Relaxed structures: HfSiC2

Shear strain was applied to HfSiC2 between [1-100] and [0001]. The strain is the decrease of the right angle between them, in hundredths of a radian. Indices refer to the conventional cell of the ordered crystal (P3m1). Only the atoms relaxed in the strained cells.

HfSiC2 (P3m1), relaxed in PBE (VASP):
{"group": "P3m1", "cell": {"a": 3.319, "c": 11.123}, "sites": [["C", "1a", 0, 0, 0.2507], ["C", "1b", "1/3", "2/3", 0.7524], ["C", "1c", "2/3", "1/3", 0.028], ["C", "1c", "2/3", "1/3", 0.4749], ["Hf", "1b", "1/3", "2/3", 0.9488], ["Hf", "1c", "2/3", "1/3", 0.6756], ["Si", "1a", 0, 0, 0.4238], ["Si", "1c", "2/3", "1/3", 0.1979]]}

HfSiC2 (P3m1), +0.75% shear strain between [1-100] and [0001], relaxed in PBE (VASP):
{"group": "Cm", "cell": {"a": 5.748, "b": 3.319, "c": 11.123, "beta": 90.43}, "sites": [["C", "2a", 0.0009, 0, 0.7524], ["C", "2a", 0.1645, 0.5, 0.028], ["C", "2a", 0.1695, 0.5, 0.4749], ["C", "2a", 0.3334, 0, 0.2507], ["Hf", "2a", 0.1667, 0.5, 0.6756], ["Hf", "2a", 0.4969, 0.5, 0.9488], ["Si", "2a", 0.1661, 0.5, 0.1979], ["Si", "2a", 0.3354, 0, 0.4238]]}

HfSiC2 (P3m1), +1.5% shear strain between [1-100] and [0001], relaxed in PBE (VASP):
{"group": "Cm", "cell": {"a": 5.748, "b": 3.319, "c": 11.123, "beta": 90.86}, "sites": [["C", "2a", 0.0017, 0, 0.7525], ["C", "2a", 0.1624, 0.5, 0.028], ["C", "2a", 0.1722, 0.5, 0.4749], ["C", "2a", 0.3334, 0, 0.2507], ["Hf", "2a", 0.1668, 0.5, 0.6755], ["Hf", "2a", 0.494, 0.5, 0.9487], ["Si", "2a", 0.1654, 0.5, 0.1979], ["Si", "2a", 0.3373, 0, 0.4238]]}

HfSiC2 (P3m1), +2.25% shear strain between [1-100] and [0001], relaxed in PBE (VASP):
{"group": "Cm", "cell": {"a": 5.748, "b": 3.319, "c": 11.124, "beta": 91.29}, "sites": [["C", "2a", 0.003, 0, 0.7525], ["C", "2a", 0.1602, 0.5, 0.028], ["C", "2a", 0.1749, 0.5, 0.4749], ["C", "2a", 0.3334, 0, 0.2507], ["Hf", "2a", 0.1671, 0.5, 0.6755], ["Hf", "2a", 0.491, 0.5, 0.9487], ["Si", "2a", 0.1647, 0.5, 0.1979], ["Si", "2a", 0.3391, 0, 0.4238]]}
